Relaxed structures: C22H24S2

Hydrostatic pressure was applied to C22H24S2. The atoms and the lattice relaxed at each pressure.

C22H24S2 (P-1), relaxed in HSE06+D3 (VASP):
{"group": "P-1", "cell": {"a": 4.529, "b": 7.633, "c": 13.239, "alpha": 87.63, "beta": 81.01, "gamma": 84.33}, "sites": [["C", "2i", 0.0176, 0.1645, 0.6206], ["C", "2i", 0.0551, 0.4913, 0.7046], ["C", "2i", 0.1337, 0.6265, 0.2457], ["C", "2i", 0.1564, 0.7902, 0.2869], ["C", "2i", 0.1973, 0.0398, 0.1575], ["C", "2i", 0.2084, 0.2823, 0.5699], ["C", "2i", 0.2255, 0.296, 0.0302], ["C", "2i", 0.2292, 0.4479, 0.6108], ["C", "2i", 0.3578, 0.9177, 0.2299], ["C", "2i", 0.39, 0.1766, 0.102], ["C", "2i", 0.4359, 0.5442, 0.5434], ["H", "2i", 0.0039, 0.0378, 0.5885], ["H", "2i", 0.0064, 0.8946, 0.799], ["H", "2i", 0.027, 0.3692, 0.0716], ["H", "2i", 0.0665, 0.6179, 0.7372], ["H", "2i", 0.119, 0.9609, 0.1014], ["H", "2i", 0.1498, 0.2207, 0.9723], ["H", "2i", 0.2717, 0.5919, 0.1735], ["H", "2i", 0.3682, 0.3917, 0.9898], ["H", "2i", 0.4062, 0.8898, 0.9407], ["H", "2i", 0.441, 0.9968, 0.2845], ["H", "2i", 0.445, 0.1548, 0.8128], ["H", "2i", 0.4659, 0.2558, 0.1585], ["S", "2i", 0.4395, 0.2507, 0.4535]]}

C22H24S2 (P-1), relaxed in rVV10 (our DFT code):
{"group": "P-1", "cell": {"a": 4.459, "b": 7.557, "c": 13.112, "alpha": 88.55, "beta": 82.14, "gamma": 83.77}, "sites": [["C", "2i", 0.0109, 0.1626, 0.6199], ["C", "2i", 0.0518, 0.4967, 0.7065], ["C", "2i", 0.14, 0.6214, 0.244], ["C", "2i", 0.1649, 0.7883, 0.2864], ["C", "2i", 0.2003, 0.0401, 0.156], ["C", "2i", 0.204, 0.2804, 0.5695], ["C", "2i", 0.2236, 0.2996, 0.0283], ["C", "2i", 0.2265, 0.4498, 0.6115], ["C", "2i", 0.3679, 0.9162, 0.2296], ["C", "2i", 0.3951, 0.1781, 0.1012], ["C", "2i", 0.4346, 0.5454, 0.5442], ["H", "2i", 0.003, 0.967, 0.4129], ["H", "2i", 0.0074, 0.8919, 0.8003], ["H", "2i", 0.0231, 0.3764, 0.0703], ["H", "2i", 0.0657, 0.6257, 0.7399], ["H", "2i", 0.1204, 0.9593, 0.0982], ["H", "2i", 0.1428, 0.2222, 0.9695], ["H", "2i", 0.2783, 0.5843, 0.1709], ["H", "2i", 0.3682, 0.3949, 0.9875], ["H", "2i", 0.3975, 0.8908, 0.9419], ["H", "2i", 0.4316, 0.1588, 0.8138], ["H", "2i", 0.4538, 0.9976, 0.2854], ["H", "2i", 0.4734, 0.2589, 0.1593], ["S", "2i", 0.4398, 0.2441, 0.4509]]}

C22H24S2 (P-1), relaxed in r2SCAN+D3(BJ) (our DFT code):
{"group": "P-1", "cell": {"a": 4.461, "b": 7.571, "c": 13.141, "alpha": 87.8, "beta": 81.82, "gamma": 83.7}, "sites": [["C", "2i", 0.0115, 0.1646, 0.6202], ["C", "2i", 0.0529, 0.4946, 0.7053], ["C", "2i", 0.1386, 0.6229, 0.2451], ["C", "2i", 0.1636, 0.7877, 0.2869], ["C", "2i", 0.1993, 0.0389, 0.1569], ["C", "2i", 0.2047, 0.2818, 0.5698], ["C", "2i", 0.222, 0.2978, 0.0298], ["C", "2i", 0.2272, 0.4493, 0.6111], ["C", "2i", 0.3661, 0.9153, 0.2302], ["C", "2i", 0.3927, 0.1767, 0.1022], ["C", "2i", 0.4351, 0.5448, 0.5438], ["H", "2i", 0.0037, 0.9631, 0.4121], ["H", "2i", 0.0078, 0.8947, 0.7998], ["H", "2i", 0.0234, 0.3738, 0.0716], ["H", "2i", 0.0663, 0.6222, 0.738], ["H", "2i", 0.1212, 0.9594, 0.0999], ["H", "2i", 0.1409, 0.2215, 0.9724], ["H", "2i", 0.2765, 0.587, 0.1726], ["H", "2i", 0.3654, 0.3924, 0.9884], ["H", "2i", 0.4008, 0.891, 0.9404], ["H", "2i", 0.4345, 0.1583, 0.8129], ["H", "2i", 0.4503, 0.9953, 0.2852], ["H", "2i", 0.4695, 0.256, 0.1597], ["S", "2i", 0.4389, 0.2475, 0.4524]]}

C22H24S2 (P-1), relaxed in r2SCAN+D4 (our DFT code):
{"group": "P-1", "cell": {"a": 4.479, "b": 7.606, "c": 13.194, "alpha": 87.56, "beta": 81.63, "gamma": 83.47}, "sites": [["C", "2i", 0.0139, 0.1657, 0.6195], ["C", "2i", 0.0534, 0.4934, 0.7046], ["C", "2i", 0.1371, 0.6239, 0.2461], ["C", "2i", 0.1611, 0.7876, 0.2879], ["C", "2i", 0.1965, 0.0382, 0.1581], ["C", "2i", 0.2062, 0.2827, 0.5694], ["C", "2i", 0.2207, 0.2966, 0.031], ["C", "2i", 0.2278, 0.4489, 0.6106], ["C", "2i", 0.3625, 0.9149, 0.2313], ["C", "2i", 0.3898, 0.1751, 0.1033], ["C", "2i", 0.4349, 0.5442, 0.5437], ["H", "2i", 0.0005, 0.9611, 0.4129], ["H", "2i", 0.0104, 0.8954, 0.799], ["H", "2i", 0.0221, 0.3724, 0.0725], ["H", "2i", 0.066, 0.6201, 0.7373], ["H", "2i", 0.1196, 0.9591, 0.1014], ["H", "2i", 0.1408, 0.2211, 0.9736], ["H", "2i", 0.275, 0.5887, 0.1737], ["H", "2i", 0.3643, 0.3907, 0.9899], ["H", "2i", 0.4041, 0.8927, 0.9391], ["H", "2i", 0.4375, 0.158, 0.8114], ["H", "2i", 0.4448, 0.9946, 0.2862], ["H", "2i", 0.466, 0.2537, 0.1604], ["S", "2i", 0.4404, 0.2493, 0.4524]]}

C22H24S2 (P-1), at 0.5 GPa, relaxed in HSE06+D3 (VASP):
{"group": "P-1", "cell": {"a": 4.441, "b": 7.638, "c": 12.889, "alpha": 88.32, "beta": 82.05, "gamma": 84.69}, "sites": [["C", "2i", 0.0169, 0.1622, 0.6205], ["C", "2i", 0.0556, 0.4891, 0.7087], ["C", "2i", 0.1343, 0.6295, 0.2415], ["C", "2i", 0.1576, 0.7931, 0.2848], ["C", "2i", 0.1929, 0.0451, 0.1559], ["C", "2i", 0.2079, 0.2809, 0.5696], ["C", "2i", 0.2178, 0.3012, 0.0277], ["C", "2i", 0.2292, 0.4464, 0.6127], ["C", "2i", 0.3603, 0.9213, 0.228], ["C", "2i", 0.3877, 0.1822, 0.1007], ["C", "2i", 0.4361, 0.5437, 0.5447], ["H", "2i", 0.0037, 0.035, 0.5872], ["H", "2i", 0.011, 0.8901, 0.7983], ["H", "2i", 0.016, 0.3727, 0.07], ["H", "2i", 0.0677, 0.6157, 0.7428], ["H", "2i", 0.1083, 0.968, 0.0975], ["H", "2i", 0.1401, 0.2263, 0.9671], ["H", "2i", 0.2727, 0.5956, 0.1677], ["H", "2i", 0.3608, 0.398, 0.9876], ["H", "2i", 0.4065, 0.8837, 0.9432], ["H", "2i", 0.4426, 0.1505, 0.8171], ["H", "2i", 0.4503, 0.9985, 0.2847], ["H", "2i", 0.4672, 0.2613, 0.1594], ["S", "2i", 0.4384, 0.2507, 0.4504]]}

C22H24S2 (P-1), at 0.5 GPa, relaxed in rVV10 (our DFT code):
{"group": "P-1", "cell": {"a": 4.375, "b": 7.568, "c": 12.858, "alpha": 89.15, "beta": 82.74, "gamma": 84.12}, "sites": [["C", "2i", 0.0071, 0.1612, 0.62], ["C", "2i", 0.0511, 0.4948, 0.7101], ["C", "2i", 0.1427, 0.6236, 0.2402], ["C", "2i", 0.169, 0.7902, 0.2845], ["C", "2i", 0.1979, 0.0447, 0.1555], ["C", "2i", 0.2016, 0.2796, 0.5693], ["C", "2i", 0.2167, 0.3038, 0.0273], ["C", "2i", 0.2256, 0.4486, 0.6131], ["C", "2i", 0.3737, 0.9184, 0.2274], ["C", "2i", 0.3946, 0.1826, 0.1002], ["C", "2i", 0.4348, 0.5449, 0.5453], ["H", "2i", 0.0071, 0.9685, 0.4139], ["H", "2i", 0.0089, 0.8879, 0.7978], ["H", "2i", 0.0147, 0.3799, 0.0709], ["H", "2i", 0.0668, 0.6235, 0.7448], ["H", "2i", 0.1089, 0.9663, 0.0964], ["H", "2i", 0.131, 0.2269, 0.9672], ["H", "2i", 0.2813, 0.5873, 0.1656], ["H", "2i", 0.3623, 0.3993, 0.9861], ["H", "2i", 0.3968, 0.886, 0.9445], ["H", "2i", 0.427, 0.1558, 0.819], ["H", "2i", 0.4679, 0.9976, 0.2845], ["H", "2i", 0.4782, 0.263, 0.1597], ["S", "2i", 0.4375, 0.2446, 0.4482]]}

C22H24S2 (P-1), at 0.5 GPa, relaxed in r2SCAN+D3(BJ) (our DFT code):
{"group": "P-1", "cell": {"a": 4.376, "b": 7.577, "c": 12.831, "alpha": 88.5, "beta": 82.57, "gamma": 83.98}, "sites": [["C", "2i", 0.0075, 0.1637, 0.6201], ["C", "2i", 0.052, 0.4933, 0.7094], ["C", "2i", 0.1414, 0.6243, 0.2409], ["C", "2i", 0.168, 0.7889, 0.2848], ["C", "2i", 0.1961, 0.0435, 0.1566], ["C", "2i", 0.2021, 0.2812, 0.5695], ["C", "2i", 0.2134, 0.303, 0.0293], ["C", "2i", 0.2261, 0.4485, 0.6129], ["C", "2i", 0.3719, 0.9168, 0.2279], ["C", "2i", 0.3912, 0.1812, 0.1016], ["C", "2i", 0.4353, 0.5445, 0.5451], ["H", "2i", 0.0079, 0.9643, 0.4134], ["H", "2i", 0.0094, 0.8907, 0.7967], ["H", "2i", 0.0136, 0.3781, 0.0731], ["H", "2i", 0.067, 0.6208, 0.7436], ["H", "2i", 0.108, 0.967, 0.0978], ["H", "2i", 0.1267, 0.2278, 0.97], ["H", "2i", 0.2798, 0.5889, 0.1667], ["H", "2i", 0.3574, 0.398, 0.9877], ["H", "2i", 0.4017, 0.8862, 0.9432], ["H", "2i", 0.4303, 0.1561, 0.8185], ["H", "2i", 0.4653, 0.994, 0.2847], ["H", "2i", 0.4743, 0.2596, 0.1608], ["S", "2i", 0.4366, 0.2478, 0.4493]]}

C22H24S2 (P-1), at 0.5 GPa, relaxed in r2SCAN+D4 (our DFT code):
{"group": "P-1", "cell": {"a": 4.392, "b": 7.606, "c": 12.838, "alpha": 88.31, "beta": 82.53, "gamma": 83.95}, "sites": [["C", "2i", 0.0095, 0.1643, 0.6198], ["C", "2i", 0.053, 0.4922, 0.7091], ["C", "2i", 0.1396, 0.6254, 0.2413], ["C", "2i", 0.1656, 0.7891, 0.2852], ["C", "2i", 0.1938, 0.0436, 0.157], ["C", "2i", 0.2035, 0.2818, 0.5693], ["C", "2i", 0.2128, 0.3028, 0.0296], ["C", "2i", 0.2268, 0.448, 0.6127], ["C", "2i", 0.3687, 0.9168, 0.2283], ["C", "2i", 0.3891, 0.1808, 0.102], ["C", "2i", 0.4353, 0.544, 0.545], ["H", "2i", 0.0056, 0.963, 0.4138], ["H", "2i", 0.0108, 0.8907, 0.7963], ["H", "2i", 0.0141, 0.378, 0.0733], ["H", "2i", 0.0677, 0.6189, 0.7434], ["H", "2i", 0.1056, 0.9678, 0.0983], ["H", "2i", 0.126, 0.2284, 0.9704], ["H", "2i", 0.2775, 0.5906, 0.1671], ["H", "2i", 0.3571, 0.3973, 0.988], ["H", "2i", 0.4047, 0.8865, 0.9428], ["H", "2i", 0.4339, 0.1555, 0.818], ["H", "2i", 0.4616, 0.9935, 0.2852], ["H", "2i", 0.472, 0.2584, 0.1611], ["S", "2i", 0.4375, 0.2492, 0.4494]]}

C22H24S2 (P-1), at 1 GPa, relaxed in HSE06+D3 (VASP):
{"group": "P-1", "cell": {"a": 4.394, "b": 7.589, "c": 12.671, "alpha": 88.66, "beta": 82.8, "gamma": 84.84}, "sites": [["C", "2i", 0.0149, 0.16, 0.6207], ["C", "2i", 0.0555, 0.4894, 0.711], ["C", "2i", 0.1356, 0.6298, 0.2392], ["C", "2i", 0.1598, 0.7945, 0.2836], ["C", "2i", 0.193, 0.0489, 0.1545], ["C", "2i", 0.2068, 0.2794, 0.5696], ["C", "2i", 0.2164, 0.3047, 0.0244], ["C", "2i", 0.2289, 0.4461, 0.6137], ["C", "2i", 0.3638, 0.9233, 0.2268], ["C", "2i", 0.3896, 0.1858, 0.0986], ["C", "2i", 0.4363, 0.5441, 0.5453], ["H", "2i", 0.0016, 0.0317, 0.5868], ["H", "2i", 0.0099, 0.8853, 0.7986], ["H", "2i", 0.0157, 0.378, 0.0673], ["H", "2i", 0.0686, 0.617, 0.7457], ["H", "2i", 0.1028, 0.9723, 0.095], ["H", "2i", 0.1335, 0.2284, 0.9635], ["H", "2i", 0.2744, 0.5954, 0.1646], ["H", "2i", 0.3605, 0.4007, 0.983], ["H", "2i", 0.4046, 0.8811, 0.9457], ["H", "2i", 0.4396, 0.1488, 0.8194], ["H", "2i", 0.4575, 0.0001, 0.2849], ["H", "2i", 0.4726, 0.2657, 0.1583], ["S", "2i", 0.4371, 0.249, 0.4489]]}

C22H24S2 (P-1), at 1 GPa, relaxed in rVV10 (our DFT code):
{"group": "P-1", "cell": {"a": 4.305, "b": 7.544, "c": 12.746, "alpha": 89.69, "beta": 83.04, "gamma": 84.13}, "sites": [["C", "2i", 0.0034, 0.1604, 0.6201], ["C", "2i", 0.0499, 0.4952, 0.7121], ["C", "2i", 0.1458, 0.6233, 0.2381], ["C", "2i", 0.1734, 0.7904, 0.2833], ["C", "2i", 0.1979, 0.0461, 0.1553], ["C", "2i", 0.1993, 0.279, 0.5692], ["C", "2i", 0.2141, 0.3051, 0.027], ["C", "2i", 0.2244, 0.4486, 0.614], ["C", "2i", 0.3796, 0.9188, 0.2261], ["C", "2i", 0.3963, 0.1841, 0.1], ["C", "2i", 0.435, 0.5451, 0.5459], ["H", "2i", 0.0097, 0.3819, 0.0712], ["H", "2i", 0.0103, 0.8865, 0.7966], ["H", "2i", 0.0112, 0.9701, 0.4143], ["H", "2i", 0.067, 0.6244, 0.7475], ["H", "2i", 0.1047, 0.968, 0.0955], ["H", "2i", 0.1256, 0.2276, 0.9663], ["H", "2i", 0.2851, 0.5867, 0.1626], ["H", "2i", 0.3614, 0.4003, 0.9856], ["H", "2i", 0.3926, 0.8848, 0.9454], ["H", "2i", 0.4201, 0.1558, 0.8216], ["H", "2i", 0.4784, 0.9976, 0.2838], ["H", "2i", 0.4822, 0.2651, 0.1602], ["S", "2i", 0.4355, 0.2439, 0.4467]]}

C22H24S2 (P-1), at 1 GPa, relaxed in r2SCAN+D3(BJ) (our DFT code):
{"group": "P-1", "cell": {"a": 4.308, "b": 7.545, "c": 12.681, "alpha": 89.08, "beta": 82.97, "gamma": 84.0}, "sites": [["C", "2i", 0.0034, 0.1628, 0.6201], ["C", "2i", 0.0504, 0.4941, 0.7117], ["C", "2i", 0.1449, 0.6237, 0.2385], ["C", "2i", 0.1727, 0.789, 0.2836], ["C", "2i", 0.1961, 0.0451, 0.1563], ["C", "2i", 0.1996, 0.2806, 0.5693], ["C", "2i", 0.21, 0.3051, 0.0288], ["C", "2i", 0.2247, 0.4486, 0.6139], ["C", "2i", 0.3781, 0.917, 0.2265], ["C", "2i", 0.3926, 0.1831, 0.1011], ["C", "2i", 0.4353, 0.5448, 0.5458], ["H", "2i", 0.0084, 0.3808, 0.0735], ["H", "2i", 0.0101, 0.889, 0.7953], ["H", "2i", 0.0125, 0.9661, 0.414], ["H", "2i", 0.0668, 0.6221, 0.7466], ["H", "2i", 0.1028, 0.9691, 0.0967], ["H", "2i", 0.1199, 0.2293, 0.9688], ["H", "2i", 0.2839, 0.588, 0.1634], ["H", "2i", 0.3552, 0.4, 0.9869], ["H", "2i", 0.3984, 0.8848, 0.9446], ["H", "2i", 0.4237, 0.1563, 0.8215], ["H", "2i", 0.4765, 0.9938, 0.284], ["H", "2i", 0.4785, 0.262, 0.1612], ["S", "2i", 0.4349, 0.2467, 0.4477]]}

C22H24S2 (P-1), at 1 GPa, relaxed in r2SCAN+D4 (our DFT code):
{"group": "P-1", "cell": {"a": 4.324, "b": 7.589, "c": 12.635, "alpha": 88.92, "beta": 83.13, "gamma": 84.29}, "sites": [["C", "2i", 0.005, 0.1635, 0.6203], ["C", "2i", 0.0512, 0.4931, 0.7115], ["C", "2i", 0.1434, 0.6246, 0.2386], ["C", "2i", 0.1707, 0.7891, 0.2835], ["C", "2i", 0.1934, 0.0461, 0.1567], ["C", "2i", 0.2004, 0.2812, 0.5693], ["C", "2i", 0.2081, 0.3056, 0.0291], ["C", "2i", 0.2253, 0.4482, 0.6138], ["C", "2i", 0.3754, 0.917, 0.2261], ["C", "2i", 0.3901, 0.1835, 0.1013], ["C", "2i", 0.4354, 0.5443, 0.5457], ["H", "2i", 0.0086, 0.3805, 0.0741], ["H", "2i", 0.0093, 0.8885, 0.7938], ["H", "2i", 0.0107, 0.9647, 0.4138], ["H", "2i", 0.0673, 0.6205, 0.7464], ["H", "2i", 0.0965, 0.9721, 0.097], ["H", "2i", 0.1167, 0.2312, 0.9687], ["H", "2i", 0.2822, 0.5893, 0.1634], ["H", "2i", 0.3532, 0.4004, 0.9872], ["H", "2i", 0.4034, 0.8838, 0.945], ["H", "2i", 0.4297, 0.1554, 0.8229], ["H", "2i", 0.4772, 0.9918, 0.2838], ["H", "2i", 0.4783, 0.2611, 0.1614], ["S", "2i", 0.435, 0.2483, 0.4477]]}

C22H24S2 (P-1), at 1.5 GPa, relaxed in HSE06+D3 (VASP):
{"group": "P-1", "cell": {"a": 4.328, "b": 7.626, "c": 12.396, "alpha": 89.2, "beta": 83.61, "gamma": 85.8}, "sites": [["C", "2i", 0.0105, 0.1589, 0.6216], ["C", "2i", 0.0532, 0.4884, 0.7138], ["C", "2i", 0.1402, 0.631, 0.236], ["C", "2i", 0.1651, 0.7959, 0.2812], ["C", "2i", 0.1907, 0.0544, 0.1549], ["C", "2i", 0.2035, 0.2788, 0.5698], ["C", "2i", 0.2091, 0.309, 0.0239], ["C", "2i", 0.2271, 0.4454, 0.6151], ["C", "2i", 0.3701, 0.9249, 0.2234], ["C", "2i", 0.3895, 0.1903, 0.0973], ["C", "2i", 0.4364, 0.5439, 0.5461], ["H", "2i", 0.0029, 0.9696, 0.4128], ["H", "2i", 0.0043, 0.8805, 0.7934], ["H", "2i", 0.0112, 0.3812, 0.0695], ["H", "2i", 0.0675, 0.6159, 0.7492], ["H", "2i", 0.0837, 0.9821, 0.0948], ["H", "2i", 0.1163, 0.2341, 0.9621], ["H", "2i", 0.2799, 0.5969, 0.1603], ["H", "2i", 0.3536, 0.4051, 0.9814], ["H", "2i", 0.4086, 0.8763, 0.9499], ["H", "2i", 0.4408, 0.1458, 0.8276], ["H", "2i", 0.4794, 0.9973, 0.2824], ["H", "2i", 0.4836, 0.2688, 0.1577], ["S", "2i", 0.4344, 0.2493, 0.4471]]}

C22H24S2 (P-1), at 1.5 GPa, relaxed in rVV10 (our DFT code):
{"group": "P-1", "cell": {"a": 4.261, "b": 7.601, "c": 12.41, "alpha": 89.97, "beta": 84.17, "gamma": 85.64}, "sites": [["C", "2i", 0.0002, 0.1579, 0.6212], ["C", "2i", 0.048, 0.4926, 0.7146], ["C", "2i", 0.1492, 0.6268, 0.235], ["C", "2i", 0.1769, 0.794, 0.2808], ["C", "2i", 0.1953, 0.0537, 0.1546], ["C", "2i", 0.1964, 0.2777, 0.5695], ["C", "2i", 0.2071, 0.3109, 0.0244], ["C", "2i", 0.2228, 0.4469, 0.6153], ["C", "2i", 0.3836, 0.9232, 0.2225], ["C", "2i", 0.3956, 0.1909, 0.0972], ["C", "2i", 0.4351, 0.5445, 0.5466], ["H", "2i", 0.0024, 0.8803, 0.7926], ["H", "2i", 0.0085, 0.3855, 0.0712], ["H", "2i", 0.014, 0.9727, 0.4132], ["H", "2i", 0.0658, 0.6217, 0.7503], ["H", "2i", 0.0841, 0.9802, 0.094], ["H", "2i", 0.1072, 0.2348, 0.9628], ["H", "2i", 0.2895, 0.591, 0.1588], ["H", "2i", 0.3539, 0.4063, 0.9813], ["H", "2i", 0.3996, 0.8768, 0.951], ["H", "2i", 0.4258, 0.1488, 0.8298], ["H", "2i", 0.4937, 0.2705, 0.1582], ["H", "2i", 0.4983, 0.9974, 0.2814], ["S", "2i", 0.4321, 0.2448, 0.445]]}

C22H24S2 (P-1), at 1.5 GPa, relaxed in r2SCAN+D3(BJ) (our DFT code):
{"group": "P-1", "cell": {"a": 4.255, "b": 7.611, "c": 12.336, "alpha": 89.53, "beta": 84.06, "gamma": 85.34}, "sites": [["C", "2i", 0.0016, 0.1606, 0.6212], ["C", "2i", 0.0492, 0.4913, 0.7148], ["C", "2i", 0.147, 0.6272, 0.2348], ["C", "2i", 0.1745, 0.7924, 0.2807], ["C", "2i", 0.1905, 0.0526, 0.1557], ["C", "2i", 0.1976, 0.2794, 0.5695], ["C", "2i", 0.2017, 0.3105, 0.0266], ["C", "2i", 0.2236, 0.4469, 0.6154], ["C", "2i", 0.3798, 0.9212, 0.2225], ["C", "2i", 0.3896, 0.1895, 0.0989], ["C", "2i", 0.4355, 0.5441, 0.5467], ["H", "2i", 0.0042, 0.3842, 0.0735], ["H", "2i", 0.0059, 0.883, 0.7909], ["H", "2i", 0.0137, 0.9683, 0.4133], ["H", "2i", 0.0658, 0.6192, 0.7503], ["H", "2i", 0.0795, 0.9816, 0.095], ["H", "2i", 0.1021, 0.2363, 0.965], ["H", "2i", 0.2869, 0.5923, 0.1585], ["H", "2i", 0.3475, 0.4053, 0.9836], ["H", "2i", 0.4064, 0.8772, 0.9495], ["H", "2i", 0.4311, 0.1496, 0.8304], ["H", "2i", 0.4866, 0.2669, 0.1602], ["H", "2i", 0.4942, 0.9931, 0.2814], ["S", "2i", 0.432, 0.248, 0.4454]]}

C22H24S2 (P-1), at 1.5 GPa, relaxed in r2SCAN+D4 (our DFT code):
{"group": "P-1", "cell": {"a": 4.271, "b": 7.621, "c": 12.348, "alpha": 89.36, "beta": 84.07, "gamma": 85.38}, "sites": [["C", "2i", 0.0025, 0.1612, 0.6212], ["C", "2i", 0.0496, 0.4914, 0.7141], ["C", "2i", 0.1463, 0.627, 0.2355], ["C", "2i", 0.1735, 0.792, 0.2811], ["C", "2i", 0.1903, 0.0521, 0.1559], ["C", "2i", 0.1981, 0.2799, 0.5695], ["C", "2i", 0.2021, 0.3102, 0.0268], ["C", "2i", 0.2239, 0.447, 0.6151], ["C", "2i", 0.3785, 0.9207, 0.2228], ["C", "2i", 0.3892, 0.189, 0.0991], ["C", "2i", 0.4355, 0.5439, 0.5465], ["H", "2i", 0.0054, 0.8835, 0.7909], ["H", "2i", 0.0057, 0.3838, 0.0737], ["H", "2i", 0.0127, 0.9676, 0.4132], ["H", "2i", 0.066, 0.6192, 0.7494], ["H", "2i", 0.0797, 0.9814, 0.0952], ["H", "2i", 0.1025, 0.2365, 0.9652], ["H", "2i", 0.286, 0.5922, 0.1594], ["H", "2i", 0.3477, 0.4051, 0.9838], ["H", "2i", 0.4078, 0.8776, 0.9493], ["H", "2i", 0.4331, 0.1499, 0.8299], ["H", "2i", 0.4862, 0.2659, 0.1603], ["H", "2i", 0.4927, 0.9924, 0.2817], ["S", "2i", 0.4323, 0.2486, 0.4459]]}
